Relaxed structures: PbSn2S2Se

Films of PbSn2S2Se with (110) faces were cut to different thicknesses. Each has the bulk's composition, and bare surfaces. Indices refer to the conventional cell of the ordered crystal (Cmc21). On the tetragonal axes of the simpler crystal in which S and Se aren't told apart, (110) is of the type {112}. The in-plane lattice was held at the bulk's, and all atoms relaxed.

PbSn2S2Se (Cmc21), relaxed in r2SCAN:
{"group": "Cmc2_1", "cell": {"a": 17.918, "b": 6.179, "c": 6.092}, "sites": [["Pb", "4a", 0, 0.2478, 0.0027], ["S", "8b", 0.1649, 0.1895, 0.9606], ["Se", "4a", 0, 0.2526, 0.4962], ["Sn", "8b", 0.1656, 0.2264, 0.5271]]}

The (110) surface of PbSn2S2Se (Cmc21), 5.7 Å film, relaxed in HSE06:
12
Lattice="9.4907 0 0 0 6.085 0 0 0 17.5335" pbc="T T F"
Sn 4.555 3.253 6.652
S 4.474 5.866 7.011
Se 1.92 2.963 7.328
Pb 1.759 6.073 7.391
Sn 7.982 3.205 8.2
S 7.954 5.865 8.499
S 5.475 2.823 9.034
Sn 5.447 0.162 9.333
Pb 2.179 3.031 10.142
Se 2.018 6.006 10.205
S 8.955 2.823 10.522
Sn 8.874 0.21 10.882

The (110) surface of PbSn2S2Se (Cmc21), 5.7 Å film, relaxed in PBEsol:
12
Lattice="9.2796 0 0 0 5.9441 0 0 0 17.5335" pbc="T T F"
Sn 4.424 3.12 6.712
S 4.4 5.777 6.901
Se 1.723 2.932 7.298
Pb 1.668 5.93 7.426
Sn 7.829 3.059 8.269
S 7.873 5.777 8.388
S 5.257 2.805 9.145
Sn 5.301 0.087 9.265
Pb 2.182 2.958 10.107
Se 2.127 5.904 10.236
S 8.73 2.805 10.632
Sn 8.706 0.148 10.821

The (110) surface of PbSn2S2Se (Cmc21), 5.7 Å film, relaxed in r2SCAN:
12
Lattice="9.4745 0 0 0 6.0907 0 0 0 17.5335" pbc="T T F"
Sn 4.556 3.262 6.644
S 4.464 5.87 7.026
Se 1.927 2.961 7.334
Pb 1.736 6.079 7.384
Sn 7.969 3.213 8.182
S 7.936 5.867 8.5
S 5.469 2.822 9.034
Sn 5.437 0.168 9.352
Pb 2.195 3.033 10.15
Se 2.004 6.006 10.199
S 8.942 2.824 10.508
Sn 8.85 0.217 10.89

The (110) surface of PbSn2S2Se (Cmc21), 11.3 Å film, relaxed in HSE06 (doubtful: the cell's symmetry or starting geometry may have kept it from a lower structure):
24
Lattice="9.4907 0 0 0 6.085 0 0 0 23.1933" pbc="T T F"
Sn 4.81 3.248 6.373
S 4.753 5.868 6.699
Se 2.177 2.966 7.028
Pb 2.061 6.082 7.128
Sn 8.264 3.214 7.98
S 8.245 5.861 8.273
S 5.722 2.823 8.776
Sn 5.705 0.153 9.043
Pb 2.485 3.025 9.9
Se 2.356 6.017 9.978
S 9.239 2.827 10.314
Sn 9.169 0.198 10.672
Sn 6.228 3.241 12.521
S 6.158 5.869 12.88
Se 3.551 2.974 13.215
Pb 3.422 6.068 13.293
Sn 0.202 3.196 14.15
S 0.185 5.866 14.418
S 7.153 2.818 14.921
Sn 7.134 0.171 15.213
Pb 3.846 3.039 16.065
Se 3.73 6.009 16.166
S 1.154 2.825 16.495
Sn 1.097 0.205 16.82

The (110) surface of PbSn2S2Se (Cmc21), 11.3 Å film, relaxed in PBEsol (doubtful: the cell's symmetry or starting geometry may have kept it from a lower structure):
24
Lattice="9.2796 0 0 0 5.9441 0 0 0 23.1933" pbc="T T F"
Sn 4.408 3.163 6.656
S 4.405 5.801 6.728
Se 1.712 2.955 7.217
Pb 1.696 0.006 7.318
Sn 7.948 3.074 8.384
S 7.98 5.724 8.453
Sn 5.312 0.045 9.139
S 5.265 2.889 9.146
Pb 2.359 2.961 10.106
Se 2.353 5.909 10.141
S 8.817 2.805 10.83
Sn 8.843 0.027 10.944
Sn 6.212 2.999 12.249
S 6.238 5.777 12.364
Se 3.422 2.937 13.052
Pb 3.417 5.933 13.087
S 0.511 5.861 14.048
Sn 0.463 3.017 14.054
S 7.075 2.752 14.741
Sn 7.107 0.102 14.809
Pb 4.08 2.978 15.875
Se 4.064 5.927 15.976
Sn 1.367 0.191 16.537
S 1.371 2.829 16.465

The (110) surface of PbSn2S2Se (Cmc21), 11.3 Å film, relaxed in r2SCAN (doubtful: the cell's symmetry or starting geometry may have kept it from a lower structure):
24
Lattice="9.4745 0 0 0 6.0907 0 0 0 23.1933" pbc="T T F"
Sn 4.808 3.257 6.369
S 4.74 5.869 6.733
Se 2.179 2.962 7.031
Pb 2.036 6.087 7.141
Sn 8.249 3.222 7.972
S 8.229 5.862 8.293
S 5.712 2.821 8.781
Sn 5.697 0.156 9.079
Pb 2.504 3.029 9.913
Se 2.343 6.017 9.998
S 9.23 2.83 10.308
Sn 9.145 0.21 10.703
Sn 6.226 3.255 12.491
S 6.142 5.875 12.885
Se 3.554 2.972 13.196
Pb 3.392 6.074 13.281
Sn 0.2 3.201 14.114
S 0.185 5.866 14.413
S 7.143 2.817 14.901
Sn 7.123 0.176 15.221
Pb 3.861 3.042 16.053
Se 3.718 6.007 16.162
S 1.157 2.824 16.461
Sn 1.089 0.211 16.824

The (110) surface of PbSn2S2Se (Cmc21), 17.0 Å film, relaxed in HSE06:
36
Lattice="9.4907 0 0 0 6.085 0 0 0 28.8532" pbc="T T F"
Sn 4.603 3.716 6.648
S 4.517 0.266 6.911
Pb 1.822 0.376 7.25
Se 1.958 3.381 7.216
Sn 8 3.677 8.276
S 7.954 0.24 8.588
S 5.451 3.578 9.121
Sn 5.423 0.216 9.329
Se 2.092 0.331 10.065
Pb 2.297 3.275 10.067
S 9.057 3.528 10.607
Sn 8.956 0.064 11.002
Sn 6.456 2.439 12.202
S 6.385 5.043 12.566
Se 3.81 2.233 13.013
Pb 3.649 5.401 13.003
Sn 0.486 2.371 13.917
S 0.443 5.032 14.206
S 7.433 1.99 14.647
Sn 7.39 5.414 14.936
Pb 4.227 2.359 15.85
Se 4.066 5.275 15.84
S 1.491 2 16.287
Sn 1.42 5.482 16.651
Sn 8.411 3.106 17.851
S 8.31 0.485 18.246
Pb 5.579 0.232 18.786
Se 5.784 3.373 18.788
Sn 2.452 3.259 19.524
S 2.425 0.535 19.732
S 9.413 3.283 20.265
Sn 9.366 0.635 20.577
Se 5.918 0.338 21.637
Pb 6.054 3.418 21.604
S 3.359 3.309 21.942
Sn 3.273 0.674 22.205

The (110) surface of PbSn2S2Se (Cmc21), 17.0 Å film, relaxed in PBEsol:
36
Lattice="9.2796 0 0 0 5.9441 0 0 0 28.8532" pbc="T T F"
Sn 4.438 3.483 6.781
S 4.413 0.19 6.936
Se 1.734 3.203 7.249
Pb 1.694 0.246 7.396
Sn 7.93 3.428 8.473
S 7.915 0.156 8.664
S 5.275 3.37 9.286
Sn 5.313 0.224 9.371
Pb 2.342 3.113 10.136
Se 2.209 0.146 10.212
S 8.859 3.331 10.891
Sn 8.772 0.039 11.178
Sn 6.265 2.535 12.16
S 6.214 5.136 12.45
Se 3.514 2.496 12.969
Pb 3.421 5.486 13.042
Sn 0.524 2.426 13.956
S 0.538 5.11 14.139
S 7.163 2.138 14.714
Sn 7.177 5.398 14.897
Pb 4.28 2.514 15.811
Se 4.187 5.468 15.884
S 1.487 2.164 16.403
Sn 1.436 5.507 16.693
Sn 8.208 3.012 17.676
S 8.121 0.359 17.963
Se 5.491 3.118 18.641
Pb 5.359 0.141 18.718
Sn 2.388 3.196 19.482
S 2.426 0.398 19.568
S 9.066 3.128 20.19
Sn 9.05 0.456 20.381
Pb 6.006 3.219 21.457
Se 5.967 0.231 21.604
S 3.288 3.162 21.917
Sn 3.263 0.511 22.073

The (110) surface of PbSn2S2Se (Cmc21), 17.0 Å film, relaxed in r2SCAN:
36
Lattice="9.4745 0 0 0 6.0907 0 0 0 28.8532" pbc="T T F"
Sn 4.599 3.737 6.638
S 4.498 0.282 6.916
Pb 1.787 0.391 7.242
Se 1.96 3.393 7.225
Sn 7.988 3.687 8.258
S 7.934 0.259 8.582
S 5.445 3.579 9.118
Sn 5.405 0.232 9.334
Se 2.075 0.343 10.058
Pb 2.306 3.28 10.079
S 9.041 3.535 10.595
Sn 8.932 0.066 11.003
Sn 6.448 2.425 12.2
S 6.366 5.025 12.572
Se 3.809 2.209 13.022
Pb 3.618 5.389 12.993
Sn 0.494 2.36 13.909
S 0.441 5.018 14.201
S 7.421 1.973 14.652
Sn 7.369 5.405 14.944
Se 4.054 5.254 15.831
Pb 4.244 2.344 15.86
S 1.497 1.98 16.281
Sn 1.414 5.47 16.653
Sn 8.405 3.112 17.85
S 8.296 0.489 18.258
Pb 5.557 0.235 18.775
Se 5.788 3.388 18.795
Sn 2.458 3.277 19.519
S 2.418 0.534 19.735
S 9.404 3.304 20.271
Sn 9.349 0.642 20.595
Se 5.903 0.347 21.628
Pb 6.075 3.436 21.612
S 3.365 3.328 21.938
Sn 3.263 0.692 22.215
